Relaxed structures: BiSO

In BiSO, a fraction x of the Bi atoms was replaced by Sb. Every composition used one cell of 12 atoms with 4 of these sites, and the atoms and the lattice relaxed.

BiSO (I4/mmm), relaxed in SOGGA (VASP):
{"group": "I4/mmm", "cell": {"a": 3.898, "c": 14.431}, "sites": [["Bi", "4e", 0, 0, 0.1615], ["O", "4d", 0, 0.5, 0.25], ["S", "4e", 0, 0, 0.4286]]}

BiSO (I4/mmm), relaxed in r2SCANh (our DFT code):
{"group": "I4/mmm", "cell": {"a": 3.917, "c": 14.657}, "sites": [["Bi", "4e", 0, 0, 0.1638], ["O", "4d", 0, 0.5, 0.25], ["S", "4e", 0, 0, 0.4297]]}

BiSO (I4/mmm), relaxed in LDA (CP2K):
{"group": "I4/mmm", "cell": {"a": 3.907, "c": 14.383}, "sites": [["Bi", "4e", 0, 0, 0.1609], ["O", "4d", 0, 0.5, 0.25], ["S", "4e", 0, 0, 0.4285]]}

Bi3SbS4O4 (Amm2), relaxed in PBEsol (our DFT code):
{"group": "Amm2", "cell": {"a": 5.491, "b": 5.492, "c": 14.477}, "sites": [["Bi", "2a", 0, 0, 0.8398], ["Bi", "2b", 0.5, 0, 0.3382], ["Bi", "2b", 0.5, 0, 0.6576], ["O", "8f", 0.2451, 0.2446, 0.2486], ["S", "2a", 0, 0, 0.4301], ["S", "2a", 0, 0, 0.5727], ["S", "2b", 0.5, 0, 0.0699], ["S", "2b", 0.5, 0, 0.927], ["Sb", "2a", 0, 0, 0.1703]]}

Bi3SbS4O4 (Amm2), relaxed in SOGGA (VASP):
{"group": "Amm2", "cell": {"a": 5.473, "b": 5.473, "c": 14.351}, "sites": [["Bi", "2a", 0, 0, 0.8406], ["Bi", "2b", 0.5, 0, 0.339], ["Bi", "2b", 0.5, 0, 0.6568], ["O", "8f", 0.2447, 0.2443, 0.2484], ["S", "2a", 0, 0, 0.43], ["S", "2a", 0, 0, 0.5732], ["S", "2b", 0.5, 0, 0.0702], ["S", "2b", 0.5, 0, 0.9268], ["Sb", "2a", 0, 0, 0.1696]]}

Bi3SbS4O4 (Amm2), relaxed in HSE06 (our DFT code):
{"group": "Amm2", "cell": {"a": 5.493, "b": 5.494, "c": 14.66}, "sites": [["Bi", "2a", 0, 0, 0.8386], ["Bi", "2b", 0.5, 0, 0.3363], ["Bi", "2b", 0.5, 0, 0.6583], ["O", "8f", 0.2445, 0.2438, 0.2488], ["S", "2a", 0, 0, 0.4309], ["S", "2a", 0, 0, 0.5712], ["S", "2b", 0.5, 0, 0.0679], ["S", "2b", 0.5, 0, 0.9274], ["Sb", "2a", 0, 0, 0.1739]]}

BiSbS2O2 (Cmcm), relaxed in PBEsol (our DFT code):
{"group": "Cmcm", "cell": {"a": 5.463, "b": 14.417, "c": 5.447}, "sites": [["Bi", "4c", 0, 0.4052, 0.75], ["O", "8e", 0.2398, 0, 0], ["S", "4c", 0, 0.1813, 0.25], ["S", "4c", 0, 0.3244, 0.25], ["Sb", "4c", 0, 0.0798, 0.75]]}

BiSbS2O2 (Cmcm), relaxed in SOGGA (VASP):
{"group": "Cmcm", "cell": {"a": 5.444, "b": 14.278, "c": 5.426}, "sites": [["Bi", "4c", 0, 0.4044, 0.75], ["O", "8e", 0.2392, 0, 0], ["S", "4c", 0, 0.1812, 0.25], ["S", "4c", 0, 0.3249, 0.25], ["Sb", "4c", 0, 0.0806, 0.75]]}

BiSbS2O2 (Cmcm), relaxed in HSE06 (our DFT code):
{"group": "Cmcm", "cell": {"a": 5.467, "b": 14.627, "c": 5.442}, "sites": [["Bi", "4c", 0, 0.4049, 0.75], ["O", "8e", 0.238, 0, 0], ["S", "4c", 0, 0.1831, 0.25], ["S", "4c", 0, 0.3234, 0.25], ["Sb", "4c", 0, 0.076, 0.75]]}

BiSbS2O2 (Cmcm), relaxed in r2SCANh (our DFT code):
{"group": "Cmcm", "cell": {"a": 5.472, "b": 14.596, "c": 5.446}, "sites": [["Bi", "4c", 0, 0.4046, 0.75], ["O", "8e", 0.2374, 0, 0], ["S", "4c", 0, 0.1834, 0.25], ["S", "4c", 0, 0.3239, 0.25], ["Sb", "4c", 0, 0.0759, 0.75]]}

BiSbS2O2 (Cmcm), relaxed in LDA (CP2K):
{"group": "Cmcm", "cell": {"a": 5.462, "b": 14.242, "c": 5.449}, "sites": [["Bi", "4c", 0, 0.4049, 0.75], ["O", "8e", 0.2402, 0, 0], ["S", "4c", 0, 0.1808, 0.25], ["S", "4c", 0, 0.3247, 0.25], ["Sb", "4c", 0, 0.0822, 0.75]]}

BiSb3S4O4 (Amm2), unstable to distortion according to a learned potential, relaxed in PBEsol (our DFT code):
{"group": "Amm2", "cell": {"a": 5.42, "b": 5.42, "c": 14.291}, "sites": [["Bi", "2b", 0.5, 0, 0.3449], ["O", "8f", 0.2457, 0.2449, 0.7483], ["S", "2a", 0, 0, 0.4275], ["S", "2a", 0, 0, 0.5715], ["S", "2b", 0.5, 0, 0.0751], ["S", "2b", 0.5, 0, 0.9307], ["Sb", "2a", 0, 0, 0.1623], ["Sb", "2a", 0, 0, 0.8308], ["Sb", "2b", 0.5, 0, 0.6642]]}

BiSb3S4O4 (Amm2), unstable to distortion according to a learned potential, relaxed in SOGGA (VASP):
{"group": "Amm2", "cell": {"a": 5.397, "b": 5.397, "c": 14.144}, "sites": [["Bi", "2b", 0.5, 0, 0.6542], ["O", "8f", 0.2454, 0.2446, 0.2519], ["S", "2a", 0, 0, 0.428], ["S", "2a", 0, 0, 0.5728], ["S", "2b", 0.5, 0, 0.0694], ["S", "2b", 0.5, 0, 0.9243], ["Sb", "2a", 0, 0, 0.1684], ["Sb", "2a", 0, 0, 0.8384], ["Sb", "2b", 0.5, 0, 0.3366]]}

BiSb3S4O4 (Amm2), unstable to distortion according to a learned potential, relaxed in HSE06 (our DFT code):
{"group": "Amm2", "cell": {"a": 5.417, "b": 5.42, "c": 14.491}, "sites": [["Bi", "2b", 0.5, 0, 0.6548], ["O", "8f", 0.2455, 0.2437, 0.2518], ["S", "2a", 0, 0, 0.4302], ["S", "2a", 0, 0, 0.5717], ["S", "2b", 0.5, 0, 0.0678], ["S", "2b", 0.5, 0, 0.9261], ["Sb", "2a", 0, 0, 0.1727], ["Sb", "2a", 0, 0, 0.8364], ["Sb", "2b", 0.5, 0, 0.3329]]}

SbSO (I4/mmm), relaxed in SOGGA (VASP):
{"group": "I4/mmm", "cell": {"a": 3.791, "c": 13.991}, "sites": [["O", "4d", 0, 0.5, 0.25], ["S", "4e", 0, 0, 0.4268], ["Sb", "4e", 0, 0, 0.1618]]}

SbSO (I4/mmm), relaxed in LDA (CP2K):
{"group": "I4/mmm", "cell": {"a": 3.812, "c": 13.987}, "sites": [["O", "4d", 0, 0.5, 0.25], ["S", "4e", 0, 0, 0.427], ["Sb", "4e", 0, 0, 0.1612]]}
